Relaxed structures: InAlAsSb

A uniaxial stress strained InAlAsSb along [001]. Positive strain is tensile. Indices refer to the conventional cell of the ordered crystal (Pmm2). On the tetragonal axes of the simpler crystal in which As and Sb aren't told apart, [001] is of the type <001>. The atoms and the rest of the lattice relaxed, so that the only stress is the imposed one.

InAlAsSb (Pmm2), +1.2% uniaxial strain along [001], relaxed in PBEsol (VASP):
{"group": "Pmm2", "cell": {"a": 4.283, "b": 4.324, "c": 6.179}, "sites": [["Al", "1a", 0, 0, 0.9825], ["As", "1c", 0.5, 0, 0.7679], ["In", "1d", 0.5, 0.5, 0.5181], ["Sb", "1b", 0, 0.5, 0.2315]]}

InAlAsSb (Pmm2), +2.4% uniaxial strain along [001], relaxed in PBEsol (VASP):
{"group": "Pmm2", "cell": {"a": 4.266, "b": 4.307, "c": 6.253}, "sites": [["Al", "1a", 0, 0, 0.9827], ["As", "1c", 0.5, 0, 0.7677], ["In", "1d", 0.5, 0.5, 0.5179], ["Sb", "1b", 0, 0.5, 0.2318]]}

InAlAsSb (Pmm2), +3.6% uniaxial strain along [001], relaxed in PBEsol (VASP):
{"group": "Pmm2", "cell": {"a": 4.249, "b": 4.294, "c": 6.326}, "sites": [["Al", "1a", 0, 0, 0.9829], ["As", "1c", 0.5, 0, 0.7673], ["In", "1d", 0.5, 0.5, 0.5179], ["Sb", "1b", 0, 0.5, 0.2319]]}

InAlAsSb (Pmm2), +3.6% uniaxial strain along [001], other dimensions held, relaxed in PBEsol (VASP):
{"group": "Pmm2", "cell": {"a": 4.3, "b": 4.342, "c": 6.326}, "sites": [["Al", "1a", 0, 0, 0.983], ["As", "1c", 0.5, 0, 0.7673], ["In", "1d", 0.5, 0.5, 0.5178], ["Sb", "1b", 0, 0.5, 0.232]]}
